Relaxed structures: MgCuSi

One point defect at a time was put into MgCuSi: Mg vacancy; Si vacancy (next to 6 Cu and 3 Mg); Cu-on-Si antisite (next to 6 Cu and 3 Mg). The perfect cell has 27 atoms. Its lattice was held, and the atoms relaxed.

MgCuSi (P31m), relaxed in r2SCAN (VASP):
{"group": "P31m", "cell": {"a": 6.245, "c": 4.016}, "sites": [["Cu", "3c", 0, 0.7614, 0.001], ["Mg", "3c", 0, 0.4366, 0.4994], ["Si", "1a", 0, 0, 0.5002], ["Si", "2b", "1/3", "2/3", 0.9993]]}

MgCuSi (P31m), relaxed in PBEsol (VASP):
{"group": "P31m", "cell": {"a": 6.223, "c": 4.02}, "sites": [["Cu", "3c", 0, 0.762, 0.0002], ["Mg", "3c", 0, 0.4375, 0.5], ["Si", "1a", 0, 0, 0.4998], ["Si", "2b", "1/3", "2/3", 0.9998]]}

A neutral Mg vacancy in MgCuSi (P31m), 27-atom cell, relaxed in r2SCAN (VASP):
26
Lattice="6.2452 0 4.0158 -3.1226 5.4085 4.0158 -3.1226 -5.4085 4.0158" pbc="T T T"
Si 0.144 0.25 1.993
Si -0.082 -3.568 4.05
Si -3.048 -1.855 4.05
Si 3.104 -1.802 4.028
Cu -0.736 -1.274 4.012
Cu 1.472 -0.006 4.038
Cu -0.741 1.272 4.038
Si -3.112 1.787 4.028
Mg 1.314 -2.355 6.046
Mg -2.696 -0.039 6.046
Si 0.014 0.025 6.05
Mg 3.586 -0.006 6.022
Mg 1.383 2.395 6.045
Mg -1.799 3.103 6.022
Cu 2.358 -4.131 8
Si -0.092 -3.595 7.983
Si -3.067 -1.877 7.983
Cu -0.741 -1.283 8.017
Cu -4.757 -0.023 8
Cu 1.502 -0.022 8.037
Cu -0.77 1.29 8.037
Cu 2.376 4.116 8.071
Mg 1.424 -2.423 10.013
Si -0.038 -0.066 10.033
Mg -2.811 0.021 10.013
Mg 1.322 2.289 10.021

A neutral Mg vacancy in MgCuSi (P31m), 27-atom cell, relaxed in PBEsol (VASP):
26
Lattice="6.2232 0 4.0195 -3.1116 5.3895 4.0195 -3.1116 -5.3895 4.0195" pbc="T T T"
Si 0.171 0.296 1.993
Si 3.092 -1.795 4.029
Cu -0.727 -1.259 4.003
Cu 1.466 -0.012 4.049
Cu -0.743 1.263 4.049
Si -3.1 1.78 4.029
Si -0.1 -3.55 4.068
Si -3.024 -1.861 4.068
Mg 3.585 -0.011 6.029
Mg -1.802 3.099 6.029
Mg 1.32 -2.347 6.057
Mg -2.692 -0.031 6.057
Si 0.014 0.024 6.059
Mg 1.377 2.385 6.053
Cu 2.337 -4.127 7.999
Si -0.106 -3.583 7.978
Si -3.05 -1.884 7.978
Cu -0.735 -1.273 8.028
Cu -4.742 -0.039 7.999
Cu 1.499 -0.025 8.05
Cu -0.772 1.286 8.05
Cu 2.368 4.101 8.077
Mg 1.41 -2.416 10.016
Si -0.039 -0.067 10.043
Mg -2.797 0.013 10.016
Mg 1.319 2.284 10.024

A neutral Si vacancy (next to 6 Cu and 3 Mg) in MgCuSi (P31m), 27-atom cell, relaxed in r2SCAN (VASP):
{"group": "R3m", "cell": {"a": 10.817, "c": 12.047}, "sites": [["Cu", "9b", 0.1586, 0.0793, 0.3502], ["Cu", "9b", 0.1612, 0.0806, 0.9879], ["Cu", "9b", 0.1631, 0.0816, 0.6677], ["Mg", "9b", 0.0463, 0.5231, 0.1676], ["Mg", "9b", 0.0479, 0.5239, 0.4936], ["Mg", "9b", 0.1006, 0.5503, 0.834], ["Si", "3a", 0, 0, 0.5102], ["Si", "3a", 0, 0, 0.8272], ["Si", "18c", 0.0084, 0.3365, 0.9989]]}

A neutral Si vacancy (next to 6 Cu and 3 Mg) in MgCuSi (P31m), 27-atom cell, relaxed in PBEsol (VASP):
{"group": "R3m", "cell": {"a": 10.779, "c": 12.059}, "sites": [["Cu", "9b", 0.158, 0.079, 0.3502], ["Cu", "9b", 0.1607, 0.0803, 0.9878], ["Cu", "9b", 0.1629, 0.0814, 0.6677], ["Mg", "9b", 0.0461, 0.5231, 0.1677], ["Mg", "9b", 0.0477, 0.5238, 0.4935], ["Mg", "9b", 0.1016, 0.5508, 0.8341], ["Si", "3a", 0, 0, 0.5103], ["Si", "3a", 0, 0, 0.8271], ["Si", "18c", 0.0083, 0.3365, 0.9988]]}

A neutral Cu-on-Si antisite (next to 6 Cu and 3 Mg) in MgCuSi (P31m), 27-atom cell, relaxed in r2SCAN (VASP):
{"group": "R3m", "cell": {"a": 10.817, "c": 12.047}, "sites": [["Cu", "3a", 0, 0, 0.1664], ["Cu", "9b", 0.1586, 0.0793, 0.3401], ["Cu", "9b", 0.1596, 0.0798, 0.9936], ["Cu", "9b", 0.1601, 0.08, 0.6665], ["Mg", "9b", 0.0416, 0.5208, 0.4981], ["Mg", "9b", 0.0429, 0.5214, 0.1669], ["Mg", "9b", 0.0518, 0.5259, 0.8346], ["Si", "3a", 0, 0, 0.5043], ["Si", "3a", 0, 0, 0.8298], ["Si", "18c", 0.0031, 0.334, 0.9999]]}

A neutral Cu-on-Si antisite (next to 6 Cu and 3 Mg) in MgCuSi (P31m), 27-atom cell, relaxed in PBEsol (VASP):
{"group": "R3m", "cell": {"a": 10.779, "c": 12.059}, "sites": [["Cu", "3a", 0, 0, 0.1661], ["Cu", "9b", 0.1579, 0.0789, 0.3397], ["Cu", "9b", 0.1592, 0.0796, 0.9937], ["Cu", "9b", 0.16, 0.08, 0.6668], ["Mg", "9b", 0.0412, 0.5206, 0.4982], ["Mg", "9b", 0.0428, 0.5214, 0.167], ["Mg", "9b", 0.0522, 0.5261, 0.8345], ["Si", "3a", 0, 0, 0.5044], ["Si", "3a", 0, 0, 0.8299], ["Si", "18c", 0.003, 0.334, 0]]}
